Relaxed structures: Sc2O3

The crystal structure of Sc2O3 was changed from R-3c to R-3 or P-3m1. The composition was held, and the atoms and the lattice relaxed within each structure's symmetry.

Sc2O3 (P-3m1), relaxed in LDA (Quantum ESPRESSO):
{"group": "P-3m1", "cell": {"a": 3.329, "c": 5.459}, "sites": [["O", "1a", 0, 0, 0], ["O", "2d", "1/3", "2/3", 0.647], ["Sc", "2d", "1/3", "2/3", 0.2484]]}
